Relaxed structures: Zn5SSe3Te

In Zn5SSe3Te, every Zn atom was replaced by Cd or Hg. Each began in the structure of Zn5SSe3Te, and the atoms and the lattice relaxed within its symmetry.

Zn5SSe3Te (R3m), relaxed in r2SCAN (our DFT code):
{"group": "R3m", "cell": {"a": 4.034, "c": 49.396}, "sites": [["S", "3a", 0, 0, 0.1471], ["Se", "3a", 0, 0, 0.3514], ["Se", "3a", 0, 0, 0.7506], ["Se", "3a", 0, 0, 0.9521], ["Te", "3a", 0, 0, 0.5491], ["Zn", "3a", 0, 0, 0.0018], ["Zn", "3a", 0, 0, 0.1941], ["Zn", "3a", 0, 0, 0.401], ["Zn", "3a", 0, 0, 0.6024], ["Zn", "3a", 0, 0, 0.8004]]}

Zn5SSe3Te (R3m), relaxed in PBEsol (our DFT code):
{"group": "R3m", "cell": {"a": 4.008, "c": 49.103}, "sites": [["S", "3a", 0, 0, 0.8529], ["Se", "3a", 0, 0, 0.0479], ["Se", "3a", 0, 0, 0.2493], ["Se", "3a", 0, 0, 0.6486], ["Te", "3a", 0, 0, 0.4509], ["Zn", "3a", 0, 0, 0.1995], ["Zn", "3a", 0, 0, 0.3977], ["Zn", "3a", 0, 0, 0.5989], ["Zn", "3a", 0, 0, 0.806], ["Zn", "3a", 0, 0, 0.9982]]}

Zn5SSe3Te (R3m), relaxed in r2SCAN+rVV10 (our DFT code):
{"group": "R3m", "cell": {"a": 4.016, "c": 49.185}, "sites": [["S", "3a", 0, 0, 0.8529], ["Se", "3a", 0, 0, 0.0479], ["Se", "3a", 0, 0, 0.2494], ["Se", "3a", 0, 0, 0.6486], ["Te", "3a", 0, 0, 0.4509], ["Zn", "3a", 0, 0, 0.1996], ["Zn", "3a", 0, 0, 0.3976], ["Zn", "3a", 0, 0, 0.5989], ["Zn", "3a", 0, 0, 0.8059], ["Zn", "3a", 0, 0, 0.9982]]}

Zn5SSe3Te (R3m), relaxed in LDA (SIESTA):
{"group": "R3m", "cell": {"a": 3.997, "c": 49.018}, "sites": [["S", "3a", 0, 0, 0.8533], ["Se", "3a", 0, 0, 0.0478], ["Se", "3a", 0, 0, 0.2493], ["Se", "3a", 0, 0, 0.6485], ["Te", "3a", 0, 0, 0.4509], ["Zn", "3a", 0, 0, 0.1993], ["Zn", "3a", 0, 0, 0.3975], ["Zn", "3a", 0, 0, 0.5988], ["Zn", "3a", 0, 0, 0.8065], ["Zn", "3a", 0, 0, 0.9981]]}

Cd5SSe3Te (R3m), relaxed in PBEsol (our DFT code):
{"group": "R3m", "cell": {"a": 4.319, "c": 53.002}, "sites": [["Cd", "3a", 0, 0, 0.0017], ["Cd", "3a", 0, 0, 0.1943], ["Cd", "3a", 0, 0, 0.401], ["Cd", "3a", 0, 0, 0.6022], ["Cd", "3a", 0, 0, 0.8004], ["S", "3a", 0, 0, 0.1469], ["Se", "3a", 0, 0, 0.3513], ["Se", "3a", 0, 0, 0.7507], ["Se", "3a", 0, 0, 0.952], ["Te", "3a", 0, 0, 0.5494]]}

Cd5SSe3Te (R3m), relaxed in r2SCAN+rVV10 (our DFT code):
{"group": "R3m", "cell": {"a": 4.336, "c": 53.17}, "sites": [["Cd", "3a", 0, 0, 0.0018], ["Cd", "3a", 0, 0, 0.1942], ["Cd", "3a", 0, 0, 0.4011], ["Cd", "3a", 0, 0, 0.6023], ["Cd", "3a", 0, 0, 0.8004], ["S", "3a", 0, 0, 0.1467], ["Se", "3a", 0, 0, 0.3514], ["Se", "3a", 0, 0, 0.7506], ["Se", "3a", 0, 0, 0.9521], ["Te", "3a", 0, 0, 0.5494]]}

Cd5SSe3Te (R3m), relaxed in LDA (SIESTA):
{"group": "R3m", "cell": {"a": 4.282, "c": 52.551}, "sites": [["Cd", "3a", 0, 0, 0.0018], ["Cd", "3a", 0, 0, 0.194], ["Cd", "3a", 0, 0, 0.4011], ["Cd", "3a", 0, 0, 0.6022], ["Cd", "3a", 0, 0, 0.8006], ["S", "3a", 0, 0, 0.1467], ["Se", "3a", 0, 0, 0.3514], ["Se", "3a", 0, 0, 0.7507], ["Se", "3a", 0, 0, 0.952], ["Te", "3a", 0, 0, 0.5494]]}

Hg5SSe3Te (R3m), relaxed in PBEsol (our DFT code):
{"group": "R3m", "cell": {"a": 4.35, "c": 53.45}, "sites": [["Hg", "3a", 0, 0, 0.0017], ["Hg", "3a", 0, 0, 0.1943], ["Hg", "3a", 0, 0, 0.401], ["Hg", "3a", 0, 0, 0.6019], ["Hg", "3a", 0, 0, 0.8006], ["S", "3a", 0, 0, 0.1471], ["Se", "3a", 0, 0, 0.3514], ["Se", "3a", 0, 0, 0.7507], ["Se", "3a", 0, 0, 0.9519], ["Te", "3a", 0, 0, 0.5494]]}

Hg5SSe3Te (R3m), relaxed in r2SCAN+rVV10 (our DFT code):
{"group": "R3m", "cell": {"a": 4.361, "c": 53.554}, "sites": [["Hg", "3a", 0, 0, 0.1994], ["Hg", "3a", 0, 0, 0.3981], ["Hg", "3a", 0, 0, 0.5989], ["Hg", "3a", 0, 0, 0.8058], ["Hg", "3a", 0, 0, 0.9983], ["S", "3a", 0, 0, 0.853], ["Se", "3a", 0, 0, 0.048], ["Se", "3a", 0, 0, 0.2493], ["Se", "3a", 0, 0, 0.6486], ["Te", "3a", 0, 0, 0.4506]]}

Hg5SSe3Te (R3m), relaxed in LDA (SIESTA):
{"group": "R3m", "cell": {"a": 4.326, "c": 52.963}, "sites": [["Hg", "3a", 0, 0, 0.0018], ["Hg", "3a", 0, 0, 0.1939], ["Hg", "3a", 0, 0, 0.4013], ["Hg", "3a", 0, 0, 0.6018], ["Hg", "3a", 0, 0, 0.8011], ["S", "3a", 0, 0, 0.1467], ["Se", "3a", 0, 0, 0.3514], ["Se", "3a", 0, 0, 0.7509], ["Se", "3a", 0, 0, 0.9518], ["Te", "3a", 0, 0, 0.5492]]}
